Relaxed structures from a DFT study of interstitial Li in AlN (P63mc)

They can include metastable forms and reference structures, such as a clean host or a free molecule. Learned potentials proposed many of the starting structures, and made any amorphous part.

A periodic cell (Al32LiN32, charge +1), relaxed in r2SCAN:
65
Lattice="7.7677 2.6908 -4.9791 -1.5535 8.0724 -4.9791 7.7677 2.6908 4.9791" pbc="T T T"
N 4.686 9.885 -8.079
N 7.737 9.885 -8.079
Al 3.12 8.975 -7.466
Al 6.21 8.91 -7.413
N 4.682 6.271 -5.562
N 7.767 6.342 -5.588
N 3.112 8.971 -5.565
N 9.308 8.977 -5.57
N 10.82 11.63 -5.588
N 6.208 8.978 -5.538
Al 7.771 4.592 -5.06
Al 12.337 12.502 -5.06
Al 4.668 4.48 -4.968
Al 3.135 7.173 -4.982
Al 6.207 7.189 -4.955
Al 9.329 7.192 -4.978
Al 4.653 9.871 -4.952
Al 7.765 9.869 -4.955
Al 10.864 9.852 -4.978
Li 7.765 2.697 -3.901
N 1.549 4.497 -3.087
N 4.641 4.496 -3.07
N 7.764 4.452 -3.101
N 10.882 4.494 -3.08
N 3.095 7.173 -3.086
N 6.215 7.17 -3.06
N 9.322 7.162 -3.081
N 12.432 7.174 -3.063
N 4.66 9.862 -3.05
N 7.777 9.862 -3.054
N 10.887 9.873 -3.08
N 13.978 9.856 -3.081
Al 3.094 3.595 -2.481
Al 1.54 6.287 -2.494
Al 4.648 6.286 -2.481
Al 7.77 6.265 -2.487
Al 10.883 6.28 -2.482
Al 3.096 8.959 -2.508
Al 6.22 8.966 -2.48
Al 9.344 8.956 -2.51
Al 12.432 8.962 -2.483
Al 6.156 3.622 -2.431
Al 9.372 3.62 -2.435
N 1.534 0.882 -0.563
N 3.103 3.589 -0.583
N 6.206 3.593 -0.556
N 9.31 3.591 -0.559
N 4.657 6.283 -0.583
N 7.77 6.273 -0.586
N 10.891 6.264 -0.582
N 14.01 6.263 -0.559
N 9.382 8.935 -0.614
N 6.218 8.994 -0.564
Al 7.865 9.811 -0.08
Al 3.105 1.795 0.001
Al 4.648 4.493 0.019
Al 7.759 4.49 0.027
Al 10.861 4.485 0.024
Al 6.213 7.177 0
Al 9.338 7.154 -0.004
N 7.771 4.488 1.929
N 10.88 4.488 1.919
Al 6.216 3.587 2.502
Al 9.327 3.585 2.498
Al 7.771 6.295 2.471

A periodic cell (Al32LiN32, charge -1), relaxed in r2SCAN:
65
Lattice="7.7677 2.6908 -4.9791 -1.5535 8.0724 -4.9791 7.7677 2.6908 4.9791" pbc="T T T"
Li 6.224 10.762 -8.333
N 4.68 9.865 -7.946
N 7.771 9.867 -7.942
Al 6.228 8.851 -7.359
Al 3.117 8.979 -7.446
N 4.613 6.308 -5.555
N 7.772 6.196 -5.535
N 6.24 8.923 -5.501
N 3.126 8.978 -5.546
N 9.353 8.953 -5.539
N 10.948 11.699 -5.536
Al 7.771 4.251 -4.99
Al 6.222 7.099 -4.963
Al 9.305 7.146 -4.96
Al 3.054 7.197 -4.956
Al 4.674 9.849 -4.973
Al 7.804 9.847 -4.968
Al 10.893 9.898 -4.96
Al 12.633 12.675 -4.988
N 1.534 4.486 -3.052
N 4.627 4.506 -3.071
N 10.919 4.513 -3.058
N 6.212 7.123 -3.097
N 3.097 7.195 -3.052
N 9.309 7.182 -3.057
N 12.391 7.199 -3.097
N 13.981 9.818 -3.058
N 4.681 9.868 -3.093
N 7.775 9.864 -3.089
N 10.864 9.877 -3.057
N 7.78 4.471 -2.962
Al 3.087 3.592 -2.475
Al 1.557 6.279 -2.459
Al 4.648 6.297 -2.475
Al 7.767 6.268 -2.467
Al 10.868 6.307 -2.468
Al 6.227 8.927 -2.536
Al 12.403 8.964 -2.469
Al 0.008 3.539 -2.448
Al 6.123 3.642 -2.388
Al 9.432 3.639 -2.378
Al 3.155 8.99 -2.448
Al 9.303 8.982 -2.445
N 1.694 0.975 -0.705
N 13.837 6.363 -0.707
N 6.218 8.812 -0.704
N 3.114 3.605 -0.582
N 4.65 6.266 -0.582
N 7.771 6.262 -0.567
N 10.827 6.308 -0.576
N 6.203 3.595 -0.526
N 9.375 3.591 -0.52
N 9.254 9.01 -0.545
Al 3.144 1.818 0
Al 4.634 4.502 0.02
Al 7.79 4.485 0.006
Al 10.946 4.518 0.016
Al 6.212 7.135 0
Al 9.278 7.214 0.023
Al 12.379 7.206 -0.009
Al 7.574 9.981 -0.011
N 7.778 4.469 1.887
N 10.921 4.515 1.882
Al 6.188 3.604 2.441
Al 9.366 3.6 2.441

A periodic cell (Al32LiN32, atomic moments summing to 0.5 μB), relaxed in r2SCAN:
65
Lattice="7.7677 2.6908 -4.9791 -1.5535 8.0724 -4.9791 7.7677 2.6908 4.9791" pbc="T T T"
Li 6.221 10.762 -8.459
N 4.683 9.873 -7.998
N 7.76 9.873 -7.997
Al 6.223 8.864 -7.37
Al 3.118 8.975 -7.448
N 4.639 6.296 -5.553
N 7.77 6.24 -5.545
N 6.228 8.944 -5.511
N 3.124 8.975 -5.549
N 9.333 8.964 -5.546
N 10.911 11.68 -5.545
Al 7.771 4.402 -5.005
Al 4.632 4.503 -4.976
Al 6.217 7.133 -4.954
Al 3.085 7.187 -4.96
Al 9.312 7.165 -4.961
Al 4.667 9.858 -4.953
Al 7.788 9.857 -4.951
Al 10.881 9.882 -4.961
Al 12.504 12.599 -5.005
N 1.538 4.49 -3.059
N 4.63 4.504 -3.066
N 10.91 4.507 -3.061
N 6.214 7.142 -3.077
N 3.097 7.19 -3.059
N 9.316 7.176 -3.06
N 12.412 7.187 -3.077
N 13.982 9.828 -3.061
N 4.676 9.865 -3.067
N 7.777 9.863 -3.067
N 10.874 9.874 -3.06
N 7.775 4.465 -3.019
Al 0.006 3.562 -2.464
Al 3.09 3.595 -2.472
Al 1.553 6.281 -2.467
Al 4.647 6.293 -2.473
Al 7.769 6.269 -2.47
Al 10.877 6.297 -2.469
Al 6.227 8.942 -2.505
Al 3.134 8.979 -2.464
Al 9.32 8.972 -2.464
Al 12.415 8.961 -2.47
Al 6.128 3.639 -2.395
Al 9.419 3.636 -2.391
N 1.632 0.939 -0.639
N 3.108 3.602 -0.577
N 4.651 6.273 -0.578
N 7.772 6.264 -0.571
N 10.851 6.292 -0.574
N 13.906 6.324 -0.641
N 6.219 8.882 -0.64
N 9.293 8.987 -0.563
N 6.207 3.594 -0.534
N 9.352 3.592 -0.531
Al 3.132 1.812 0.006
Al 4.641 4.498 0.027
Al 7.779 4.486 0.026
Al 10.915 4.507 0.026
Al 6.212 7.147 0.005
Al 9.302 7.191 0.019
Al 7.702 9.906 -0.027
N 7.778 4.475 1.912
N 10.905 4.505 1.903
Al 6.203 3.596 2.474
Al 9.352 3.594 2.475

A periodic cell (Al32LiN32, atomic moments summing to 0.4 μB), relaxed in r2SCAN:
65
Lattice="7.7677 2.6908 -4.9791 -1.5535 8.0724 -4.9791 7.7677 2.6908 4.9791" pbc="T T T"
N 4.693 9.891 -8.115
N 7.817 9.926 -8.127
Al 6.27 9.031 -7.554
N 3.089 9.051 -5.659
N 6.33 9.112 -5.699
N 4.711 6.22 -5.63
N 9.36 9.015 -5.59
N 10.909 11.7 -5.596
N 7.726 6.339 -5.547
Al 7.876 4.494 -5.091
Al 0.08 7.208 -5.031
Al 9.318 7.228 -4.999
Al 3.269 7.287 -4.972
Al 6.08 7.409 -5.022
Al 4.701 9.766 -4.962
Al 7.829 9.933 -5.019
Al 10.911 9.904 -5.003
Al 12.476 12.592 -5.026
Li 6.258 5.449 -3.946
N 1.582 4.529 -3.087
N 4.721 4.535 -3.126
N 7.779 4.535 -3.128
N 10.903 4.525 -3.126
N 3.115 7.215 -3.063
N 6.271 7.16 -3.067
N 9.367 7.229 -3.1
N 12.459 7.2 -3.108
N 7.807 9.896 -3.113
N 10.915 9.907 -3.113
N 14.016 9.91 -3.108
N 4.697 9.93 -3.048
Al 0.018 3.64 -2.486
Al 3.141 3.634 -2.517
Al 6.253 3.553 -2.458
Al 9.352 3.63 -2.531
Al 1.572 6.326 -2.509
Al 7.867 6.337 -2.451
Al 10.904 6.311 -2.541
Al 4.645 6.351 -2.462
Al 3.143 9.013 -2.517
Al 6.243 8.991 -2.524
Al 9.378 9.02 -2.496
Al 12.465 8.995 -2.534
Al 10.9 11.703 -2.543
N 1.617 0.924 -0.654
N 3.118 3.645 -0.619
N 6.245 3.574 -0.581
N 9.352 3.646 -0.629
N 4.699 6.304 -0.592
N 7.814 6.31 -0.581
N 10.858 6.285 -0.643
N 14.022 6.332 -0.594
N 6.275 9.001 -0.621
N 9.421 9.025 -0.599
Al 12.38 7.139 -0.105
Al 3.143 1.846 -0.049
Al 4.698 4.499 -0.02
Al 7.789 4.507 -0.007
Al 10.902 4.513 -0.043
Al 6.254 7.21 -0.021
Al 9.355 7.235 -0.006
N 10.904 4.539 1.843
N 7.805 4.534 1.896
Al 9.368 3.623 2.434
Al 6.251 3.639 2.472

A periodic cell (Al32LiN32, charge -1), relaxed in r2SCAN:
65
Lattice="7.7677 2.6908 -4.9791 -1.5535 8.0724 -4.9791 7.7677 2.6908 4.9791" pbc="T T T"
N 7.825 9.927 -8.154
N 4.692 9.89 -8.133
Al 6.277 9.031 -7.577
N 6.383 9.144 -5.756
N 4.719 6.168 -5.655
N 3.032 9.092 -5.701
N 9.366 9.013 -5.586
N 10.906 11.699 -5.591
N 7.724 6.334 -5.538
Al 7.874 4.496 -5.085
Al 9.299 7.23 -4.995
Al 5.956 7.494 -4.976
Al 7.838 9.933 -5.025
Al 10.914 9.898 -5.008
Al 12.481 12.591 -5.043
Al 3.374 7.357 -4.945
Al 4.699 9.655 -4.932
Li 6.267 5.485 -3.975
N 1.578 4.529 -3.085
N 4.721 4.529 -3.123
N 7.783 4.525 -3.126
N 10.898 4.525 -3.127
N 9.369 7.228 -3.093
N 12.457 7.201 -3.122
N 7.802 9.892 -3.115
N 10.917 9.911 -3.122
N 14.013 9.907 -3.124
N 6.288 7.13 -3.013
N 3.106 7.206 -3.029
N 4.681 9.964 -2.997
Al 10.891 11.713 -2.558
Al 0.009 3.646 -2.469
Al 3.135 3.635 -2.514
Al 9.351 3.618 -2.534
Al 1.565 6.324 -2.508
Al 4.648 6.346 -2.453
Al 10.91 6.313 -2.543
Al 3.145 9.012 -2.515
Al 6.221 8.977 -2.541
Al 9.386 9.023 -2.487
Al 12.464 8.991 -2.535
Al 6.255 3.545 -2.449
Al 7.876 6.322 -2.438
N 1.604 0.924 -0.661
N 6.25 3.56 -0.575
N 9.359 3.646 -0.632
N 3.104 3.656 -0.619
N 4.702 6.295 -0.583
N 7.832 6.301 -0.569
N 10.864 6.278 -0.647
N 14.026 6.334 -0.583
N 6.281 8.997 -0.625
N 9.442 9.03 -0.599
Al 3.123 1.857 -0.055
Al 12.384 7.128 -0.099
Al 7.866 9.896 -0.071
Al 4.703 4.482 -0.026
Al 7.788 4.494 -0.003
Al 10.898 4.514 -0.048
Al 6.264 7.202 -0.035
Al 9.368 7.244 -0.005
N 10.89 4.545 1.828
N 7.802 4.539 1.9
Al 9.361 3.622 2.431
Al 6.245 3.657 2.484

A periodic cell (Al78LiN78, charge +1), relaxed in r2SCAN:
157
Lattice="10.8748 2.6908 4.9791 6.2141 5.3816 -9.9581 -1.5535 8.0724 9.9581" pbc="T T T"
Li 6.212 5.385 -8.88
Al 7.821 6.311 -7.414
N 10.864 6.275 -5.565
N 4.656 6.279 -5.547
N 7.767 6.28 -5.545
Al 4.658 4.482 -4.956
Al 7.77 4.482 -4.954
Al 6.212 7.178 -4.956
Al 9.327 7.179 -4.959
Al 12.404 7.174 -4.974
N 4.66 4.486 -3.065
N 7.767 4.483 -3.063
N 6.214 7.175 -3.066
N 9.324 7.171 -3.067
N 12.435 7.175 -3.076
N 15.563 7.19 -3.107
N 7.768 9.855 -3.083
N 10.872 9.866 -3.077
N 13.966 9.876 -3.074
Al 3.106 3.59 -2.481
Al 6.213 3.587 -2.476
Al 4.659 6.28 -2.476
Al 7.768 6.277 -2.476
Al 10.878 6.274 -2.478
Al 13.989 6.28 -2.49
Al 6.215 8.969 -2.482
Al 9.323 8.966 -2.487
Al 12.416 8.971 -2.483
Al 15.478 9.001 -2.437
N 1.533 0.886 -0.569
N 3.104 3.587 -0.581
N 6.213 3.588 -0.58
N 4.659 6.28 -0.58
N 7.768 6.277 -0.58
N 10.88 6.277 -0.578
N 13.99 6.281 -0.594
N 6.214 8.972 -0.582
N 9.327 8.964 -0.589
N 12.431 8.971 -0.587
N 7.818 11.63 -0.614
N 4.661 11.682 -0.568
N 10.883 11.656 -0.59
N 13.985 11.66 -0.585
Al 6.306 12.504 -0.082
Al 3.109 1.796 0.009
Al 1.566 4.508 0.005
Al 4.662 4.487 0.009
Al 7.766 4.484 0.01
Al 10.876 4.485 0.01
Al 3.109 7.179 0.009
Al 6.215 7.173 0.008
Al 9.322 7.175 0
Al 12.434 7.179 0
Al 7.779 9.845 0.003
Al 4.661 9.863 0.011
Al 10.876 9.863 0.004
Al 13.973 9.873 0.019
Al 9.345 12.555 0.001
Al 12.43 12.553 0.002
N -0.002 1.761 1.871
N 3.119 1.802 1.907
N 1.551 4.477 1.904
N 4.664 4.485 1.907
N 7.772 4.481 1.912
N 10.875 4.491 1.92
N 3.105 7.17 1.909
N 6.218 7.173 1.907
N 9.316 7.184 1.898
N 12.436 7.184 1.898
N 4.66 9.847 1.91
N 7.76 9.875 1.9
N 10.872 9.864 1.902
N 13.983 9.872 1.911
N 12.423 12.548 1.901
N 6.184 12.574 1.872
N 9.312 12.557 1.9
N 15.537 12.558 1.909
Al 3.115 3.596 2.496
Al 6.215 3.586 2.492
Al 9.321 3.587 2.489
Al 1.551 6.275 2.497
Al 4.665 6.278 2.493
Al 7.771 6.277 2.491
Al 10.876 6.305 2.465
Al 3.1 8.958 2.499
Al 6.22 8.958 2.499
Al 9.316 8.976 2.493
Al 12.429 8.976 2.495
Al 4.66 11.595 2.545
Al 7.759 11.664 2.491
Al 10.868 11.653 2.494
Al 13.98 11.663 2.498
Al 9.327 14.35 2.495
Al 12.409 14.338 2.465
N -0.001 3.577 4.385
N 3.11 3.584 4.393
N 6.218 3.583 4.394
N 9.343 3.575 4.411
N 1.554 6.272 4.398
N 4.665 6.276 4.392
N 7.773 6.275 4.393
N 10.875 6.341 4.367
N 3.107 8.967 4.397
N 6.213 8.968 4.396
N 9.313 8.981 4.392
N 12.429 8.982 4.395
N 4.66 11.655 4.414
N 7.756 11.665 4.387
N 10.862 11.655 4.393
N 13.981 11.668 4.399
N 12.376 14.32 4.367
Al 10.875 4.593 4.895
Al 13.889 15.193 4.896
Al 1.555 4.476 4.978
Al 4.662 4.485 4.983
Al 7.765 4.485 4.985
Al 3.112 7.171 4.979
Al 6.216 7.173 4.985
Al 9.307 7.199 4.981
Al 1.556 9.867 4.985
Al 4.661 9.852 5
Al 7.762 9.871 4.988
Al 10.869 9.867 4.987
Al 12.412 12.535 4.984
Al 9.313 12.554 4.987
N 0.005 7.174 6.897
N 3.114 7.176 6.876
N 6.216 7.179 6.884
N 9.325 7.172 6.88
N 1.551 9.868 6.887
N 4.658 9.865 6.894
N 7.767 9.867 6.888
N 10.875 9.865 6.887
N 9.32 12.555 6.887
N 12.43 12.56 6.883
Al 1.573 6.265 7.443
Al 4.665 6.279 7.469
Al 7.764 6.29 7.475
Al 10.873 6.271 7.467
Al 0.003 8.972 7.469
Al 3.105 8.966 7.473
Al 6.214 8.97 7.478
Al 9.321 8.971 7.479
Al 7.769 11.659 7.485
Al 10.873 11.659 7.479
N 3.1 8.966 9.372
N 6.213 8.967 9.379
N 9.323 8.968 9.382
N 7.77 11.659 9.386
N 10.876 11.66 9.382
Al 9.322 7.172 9.964
Al 4.656 9.867 9.959
Al 7.766 9.864 9.968
Al 10.879 9.864 9.965
N 4.654 9.866 11.856
N 7.765 9.861 11.878
Al 9.323 8.966 12.448

A periodic cell (Al78LiN78, atomic moments summing to 0.3 μB), relaxed in r2SCAN:
157
Lattice="10.8748 2.6908 4.9791 6.2141 5.3816 -9.9581 -1.5535 8.0724 9.9581" pbc="T T T"
Al 7.742 6.289 -7.426
N 4.675 6.176 -5.592
N 10.852 6.272 -5.551
N 7.696 6.283 -5.512
Al 4.574 4.398 -5.06
Al 9.286 7.173 -4.96
Al 12.415 7.171 -4.969
Al 6.047 7.37 -4.99
Li 6.227 5.413 -3.921
N 4.692 4.495 -3.104
N 7.744 4.489 -3.099
N 15.526 7.148 -3.076
N 9.338 7.178 -3.058
N 12.424 7.178 -3.07
N 7.764 9.85 -3.071
N 10.886 9.861 -3.062
N 13.99 9.859 -3.078
N 6.23 7.12 -3.035
Al 3.119 3.584 -2.492
Al 10.885 6.274 -2.475
Al 13.961 6.257 -2.506
Al 6.202 8.949 -2.479
Al 15.535 8.947 -2.495
Al 9.33 8.973 -2.475
Al 12.447 8.974 -2.456
Al 6.216 3.523 -2.439
Al 4.607 6.308 -2.422
Al 7.83 6.294 -2.417
N 1.556 0.892 -0.582
N 3.122 3.579 -0.595
N 6.212 3.576 -0.565
N 13.925 6.221 -0.606
N 10.874 6.274 -0.576
N 6.218 8.953 -0.577
N 9.336 8.963 -0.576
N 12.474 8.983 -0.557
N 4.664 11.661 -0.566
N 7.758 11.651 -0.575
N 10.86 11.659 -0.581
N 13.921 11.688 -0.633
N 4.656 6.267 -0.549
N 7.781 6.262 -0.545
Al 3.103 1.788 0.017
Al 1.565 4.482 -0.009
Al 4.659 4.473 0.029
Al 7.774 4.464 0.028
Al 10.871 4.474 0.008
Al 3.095 7.173 0.021
Al 6.218 7.167 0.023
Al 9.333 7.174 0.027
Al 12.422 7.186 0.009
Al 4.663 9.861 0.005
Al 7.774 9.853 0.003
Al 10.901 9.866 0.008
Al 14.095 9.925 0.044
Al 9.314 12.548 0.008
Al 6.212 12.558 0.021
Al 12.413 12.557 0.002
N -0.008 1.794 1.902
N 3.092 1.787 1.922
N 1.581 4.492 1.876
N 4.664 4.476 1.918
N 7.768 4.473 1.918
N 10.874 4.474 1.907
N 3.107 7.173 1.915
N 6.215 7.166 1.917
N 9.329 7.168 1.918
N 12.435 7.167 1.91
N 4.663 9.861 1.91
N 7.767 9.855 1.901
N 10.867 9.863 1.908
N 6.218 12.559 1.932
N 9.324 12.556 1.905
N 12.424 12.553 1.907
N 13.952 9.863 1.955
N 15.532 12.567 1.957
Al 3.107 3.584 2.505
Al 6.214 3.578 2.506
Al 9.323 3.577 2.503
Al 1.554 6.275 2.498
Al 4.657 6.271 2.503
Al 7.771 6.27 2.499
Al 10.882 6.266 2.498
Al 3.107 8.964 2.496
Al 6.216 8.962 2.495
Al 9.32 8.964 2.496
Al 12.41 8.964 2.503
Al 7.783 11.646 2.474
Al 4.659 11.652 2.492
Al 10.876 11.654 2.498
Al 13.979 11.664 2.511
Al 9.308 14.346 2.507
Al 12.426 14.343 2.501
N 0.079 3.692 4.302
N 3.124 3.584 4.404
N 6.218 3.579 4.399
N 9.323 3.576 4.401
N 1.569 6.297 4.398
N 4.661 6.271 4.4
N 7.768 6.268 4.394
N 10.882 6.268 4.395
N 3.109 8.972 4.398
N 6.218 8.967 4.394
N 9.326 8.959 4.391
N 12.421 8.965 4.401
N 7.813 11.627 4.373
N 4.668 11.657 4.41
N 10.879 11.65 4.399
N 13.981 11.656 4.412
N 12.418 14.343 4.402
Al 6.296 12.512 4.899
Al 1.588 4.511 4.98
Al 4.673 4.477 4.997
Al 7.77 4.475 4.988
Al 10.876 4.475 4.985
Al 3.114 7.179 4.991
Al 6.214 7.169 4.977
Al 9.323 7.167 4.974
Al 1.532 9.824 4.986
Al 7.779 9.841 4.99
Al 4.666 9.854 4.992
Al 10.871 9.856 4.995
Al 12.428 12.547 4.988
Al 9.338 12.551 4.989
Al 13.978 15.235 4.985
N 0 7.168 6.892
N 3.103 7.163 6.891
N 6.202 7.173 6.865
N 9.315 7.168 6.861
N 4.659 9.841 6.891
N 1.557 9.86 6.885
N 7.767 9.857 6.889
N 10.864 9.851 6.894
N 12.419 12.538 6.886
N 9.313 12.55 6.889
Al 10.892 6.302 7.423
Al 1.547 6.266 7.48
Al 4.663 6.273 7.48
Al 7.757 6.278 7.458
Al 9.317 8.941 7.502
Al 0.001 8.96 7.476
Al 3.101 8.951 7.481
Al 6.218 8.95 7.481
Al 7.759 11.649 7.473
Al 10.866 11.64 7.48
N 9.311 8.919 9.399
N 3.1 8.963 9.381
N 6.199 8.971 9.379
N 7.763 11.646 9.372
N 10.856 11.629 9.377
Al 9.317 7.055 9.999
Al 7.771 9.838 9.97
Al 10.859 9.831 9.969
Al 4.653 9.851 9.984
N 4.652 9.856 11.879
N 7.764 9.861 11.873
Al 9.321 8.97 12.468

A periodic cell (Al32LiN32, charge +1), relaxed in HSE06:
65
Lattice="7.7677 2.6908 -4.9791 -1.5535 8.0724 -4.9791 7.7677 2.6908 4.9791" pbc="T T T"
N 4.686 9.884 -8.078
N 7.738 9.885 -8.079
Al 3.118 8.973 -7.465
Al 6.212 8.912 -7.415
N 4.68 6.274 -5.561
N 7.768 6.332 -5.586
N 3.113 8.969 -5.564
N 9.311 8.976 -5.571
N 10.829 11.635 -5.586
N 6.207 8.974 -5.54
Al 7.769 4.584 -5.056
Al 12.345 12.507 -5.056
Al 4.664 4.484 -4.966
Al 3.13 7.17 -4.983
Al 6.21 7.185 -4.956
Al 9.327 7.191 -4.978
Al 4.653 9.872 -4.955
Al 7.766 9.866 -4.959
Al 10.866 9.854 -4.979
Li 7.765 2.696 -3.895
N 1.547 4.495 -3.086
N 4.644 4.495 -3.067
N 7.765 4.453 -3.1
N 10.882 4.493 -3.078
N 3.096 7.177 -3.087
N 6.215 7.17 -3.061
N 9.322 7.164 -3.081
N 12.431 7.174 -3.062
N 4.661 9.863 -3.054
N 7.776 9.862 -3.058
N 10.886 9.873 -3.081
N 13.978 9.857 -3.077
Al 3.095 3.595 -2.482
Al 1.543 6.285 -2.495
Al 4.648 6.286 -2.482
Al 7.77 6.267 -2.486
Al 10.882 6.28 -2.482
Al 3.098 8.961 -2.506
Al 6.22 8.967 -2.481
Al 9.343 8.958 -2.51
Al 12.431 8.962 -2.482
Al 6.158 3.62 -2.433
Al 9.371 3.619 -2.435
N 1.539 0.886 -0.565
N 3.101 3.59 -0.584
N 6.206 3.594 -0.56
N 9.314 3.591 -0.56
N 4.657 6.282 -0.584
N 7.77 6.275 -0.586
N 10.889 6.265 -0.582
N 14.004 6.266 -0.563
N 9.37 8.941 -0.614
N 6.217 8.988 -0.566
Al 7.856 9.816 -0.077
Al 3.108 1.797 0.003
Al 4.648 4.491 0.02
Al 7.761 4.489 0.024
Al 10.864 4.485 0.022
Al 6.211 7.174 0.004
Al 9.338 7.158 -0.003
N 7.772 4.487 1.926
N 10.88 4.487 1.917
Al 6.216 3.587 2.499
Al 9.328 3.584 2.498
Al 7.77 6.291 2.473

A periodic cell (Al32LiN32, net moment 1 μB), relaxed in HSE06:
65
Lattice="7.7677 2.6908 -4.9791 -1.5535 8.0724 -4.9791 7.7677 2.6908 4.9791" pbc="T T T"
N 4.693 9.895 -8.112
N 7.814 9.926 -8.127
Al 6.269 9.03 -7.551
N 3.091 9.048 -5.657
N 6.324 9.113 -5.694
N 4.714 6.226 -5.626
N 9.361 9.012 -5.591
N 10.91 11.702 -5.594
N 7.732 6.33 -5.548
Al 7.881 4.49 -5.091
Al 9.318 7.224 -5.003
Al 3.261 7.281 -4.973
Al 6.089 7.408 -5.025
Al 4.697 9.781 -4.964
Al 7.829 9.93 -5.02
Al 10.907 9.905 -5.001
Al 12.474 12.594 -5.024
Li 6.26 5.452 -3.943
N 1.582 4.528 -3.088
N 4.724 4.54 -3.13
N 7.776 4.536 -3.131
N 10.901 4.524 -3.126
N 3.115 7.216 -3.064
N 6.268 7.162 -3.069
N 9.367 7.228 -3.102
N 12.461 7.2 -3.11
N 7.806 9.895 -3.113
N 10.916 9.907 -3.112
N 14.015 9.91 -3.106
N 4.698 9.925 -3.05
Al 0.019 3.638 -2.484
Al 3.143 3.636 -2.519
Al 6.251 3.557 -2.455
Al 9.349 3.63 -2.532
Al 1.571 6.325 -2.511
Al 7.866 6.338 -2.452
Al 10.905 6.31 -2.543
Al 4.644 6.352 -2.457
Al 3.141 9.014 -2.514
Al 6.246 8.992 -2.518
Al 9.379 9.019 -2.497
Al 12.465 8.994 -2.531
Al 10.9 11.704 -2.544
N 1.621 0.919 -0.654
N 3.12 3.644 -0.622
N 6.245 3.587 -0.582
N 9.353 3.643 -0.63
N 4.697 6.308 -0.587
N 7.813 6.311 -0.581
N 10.861 6.284 -0.644
N 14.024 6.334 -0.595
N 6.27 9.001 -0.617
N 9.414 9.017 -0.602
Al 3.145 1.846 -0.05
Al 12.381 7.142 -0.109
Al 7.848 9.894 -0.053
Al 4.695 4.501 -0.021
Al 7.793 4.508 -0.008
Al 10.9 4.513 -0.043
Al 6.255 7.21 -0.019
Al 9.357 7.232 -0.007
N 10.905 4.541 1.843
N 7.806 4.532 1.895
Al 9.37 3.622 2.433
Al 6.251 3.637 2.469

A periodic cell (Al32LiN32, net moment 1 μB), relaxed in HSE06:
65
Lattice="7.7677 2.6908 -4.9791 -1.5535 8.0724 -4.9791 7.7677 2.6908 4.9791" pbc="T T T"
Li 6.217 10.763 -8.477
N 4.687 9.879 -8.022
N 7.749 9.879 -8.022
Al 3.118 8.979 -7.476
Al 6.219 8.865 -7.387
N 4.639 6.292 -5.577
N 7.769 6.257 -5.573
N 3.12 8.976 -5.576
N 9.33 8.965 -5.575
N 10.895 11.671 -5.573
N 6.225 8.945 -5.53
Al 7.769 4.417 -5.036
Al 6.213 7.134 -4.976
Al 3.088 7.188 -4.985
Al 9.314 7.168 -4.985
Al 4.662 9.858 -4.978
Al 7.787 9.856 -4.977
Al 10.879 9.878 -4.985
Al 12.488 12.591 -5.036
N 1.535 4.492 -3.083
N 4.63 4.503 -3.091
N 10.902 4.505 -3.088
N 6.211 7.142 -3.1
N 3.093 7.189 -3.083
N 9.312 7.174 -3.083
N 12.407 7.189 -3.101
N 13.978 9.834 -3.088
N 4.672 9.866 -3.092
N 7.773 9.864 -3.092
N 10.872 9.877 -3.083
N 7.771 4.458 -3.043
Al 3.087 3.596 -2.496
Al 1.546 6.284 -2.496
Al 4.644 6.293 -2.496
Al 7.766 6.266 -2.497
Al 10.873 6.297 -2.493
Al 6.223 8.941 -2.532
Al 3.129 8.98 -2.489
Al 9.319 8.972 -2.49
Al 12.413 8.963 -2.493
Al 6.125 3.64 -2.411
Al 9.415 3.637 -2.408
N 1.623 0.934 -0.665
N 13.911 6.32 -0.665
N 6.218 8.892 -0.665
N 3.107 3.599 -0.601
N 6.203 3.595 -0.551
N 9.349 3.591 -0.55
N 4.651 6.274 -0.601
N 7.768 6.265 -0.597
N 10.853 6.293 -0.598
N 9.307 8.978 -0.591
Al 7.715 9.898 -0.058
Al 3.125 1.808 -0.023
Al 4.636 4.5 0.003
Al 7.777 4.489 0.001
Al 10.911 4.508 0.003
Al 6.211 7.154 -0.023
Al 9.302 7.187 -0.006
Al 12.404 7.191 -0.023
N 7.774 4.477 1.887
N 10.903 4.506 1.879
Al 6.197 3.599 2.447
Al 9.351 3.595 2.447
Al 7.77 6.256 2.49

A periodic cell (Al32LiN32, charge -1), relaxed in HSE06:
65
Lattice="7.7677 2.6908 -4.9791 -1.5535 8.0724 -4.9791 7.7677 2.6908 4.9791" pbc="T T T"
Li 6.225 10.76 -8.336
N 4.686 9.869 -7.946
N 7.765 9.87 -7.943
Al 6.228 8.85 -7.356
Al 3.122 8.982 -7.447
N 4.612 6.307 -5.553
N 7.776 6.208 -5.535
N 6.239 8.921 -5.499
N 3.128 8.979 -5.547
N 9.349 8.954 -5.54
N 10.941 11.69 -5.535
Al 7.771 4.259 -4.995
Al 6.222 7.098 -4.963
Al 9.308 7.149 -4.958
Al 3.055 7.198 -4.955
Al 7.8 9.849 -4.969
Al 4.676 9.85 -4.973
Al 10.892 9.893 -4.958
Al 12.627 12.67 -4.993
N 4.627 4.506 -3.071
N 10.917 4.514 -3.059
N 6.211 7.121 -3.095
N 9.306 7.18 -3.054
N 12.39 7.2 -3.097
N 13.979 9.818 -3.058
N 4.678 9.867 -3.092
N 7.776 9.864 -3.09
N 10.865 9.879 -3.054
N 1.533 4.488 -3.049
N 7.781 4.465 -2.965
N 3.097 7.194 -3.05
Al 3.087 3.594 -2.473
Al 1.552 6.282 -2.46
Al 4.647 6.295 -2.473
Al 7.765 6.262 -2.469
Al 10.868 6.307 -2.466
Al 6.226 8.927 -2.54
Al 12.402 8.965 -2.466
Al 0.006 3.541 -2.446
Al 6.123 3.643 -2.385
Al 9.434 3.639 -2.376
Al 3.151 8.989 -2.446
Al 9.304 8.981 -2.446
N 1.693 0.973 -0.707
N 13.839 6.362 -0.707
N 6.219 8.813 -0.706
N 3.114 3.604 -0.58
N 4.652 6.267 -0.579
N 7.771 6.259 -0.568
N 10.827 6.309 -0.574
N 6.203 3.596 -0.525
N 9.378 3.592 -0.519
N 9.264 9.003 -0.547
Al 3.143 1.816 -0.002
Al 4.634 4.502 0.019
Al 7.791 4.482 0.005
Al 10.948 4.52 0.016
Al 6.215 7.136 -0.002
Al 9.277 7.211 0.025
Al 12.382 7.204 -0.01
Al 7.582 9.976 -0.016
N 7.778 4.472 1.886
N 10.923 4.517 1.883
Al 6.188 3.605 2.44
Al 9.366 3.602 2.438
